Computed properties of BaTiO2Te (I4mm)

This crystal was built from PbSnO2Se (I4mm; itself made from Bi2O2Se by substitution) by replacing Se by Te, then replacing Sn by Ti, then replacing Pb by Ba.

Method
Structure relaxed by PBEsol in a DFT program. Relaxed separately: the machine-learned potential MACE-MPA-0.

Computing times, on virtual CPUs of a shared Intel Xeon (Granite Rapids) server
Method | k-points | One run
PBEsol | 11×11×11 | 60 s on 1 CPU
r2SCAN | 11×11×11 | 89 s on 1 CPU
HSE03 | 6×6×6 | 3.1 min on 2 CPUs
MACE-MPA-0 | n/a | under 1 s on 1 CPU
One run is the wall time to compute the 5-atom cell from scratch, at fixed geometry with those k-points, plus any analysis of its bands, orbitals and charges, which differs between methods.

A machine-learned potential finds that this structure, once disturbed, distorts and gains at least 318 meV per atom. The density of states is a broadened average over interpolated bands, and can be 20% or more from the value at the Fermi level itself.

Properties
Property | PBEsol | MACE-MPA-0
Formation energy (eV/atom) | −2.199 | −2.136
Volume per atom (Å³) | 18.56 | 19.12
Density of states at E_F (states/eV per atom) | 0.30 | n/a

It has no band gap in PBEsol, and the states at the Fermi level are mainly Ti d and Te p.

Stability
At 0 K, MACE-MPA-0 finds it unstable, with imaginary vibration at the zone centre (down to 205i cm⁻¹).

Structure
The crystal is tetragonal (I4mm). Its primitive cell in extended XYZ format, in Å:
5
Lattice="0 -3.6954 0 -3.6954 0 0 1.8477 -1.8477 -6.7953" pbc="T T T"
O 0 -1.848 -3.761
O -1.848 -3.695 -3.761
Te -1.848 -1.848 -6.385
Ti 0 -3.695 -4.467
Ba -1.848 -1.848 -2.011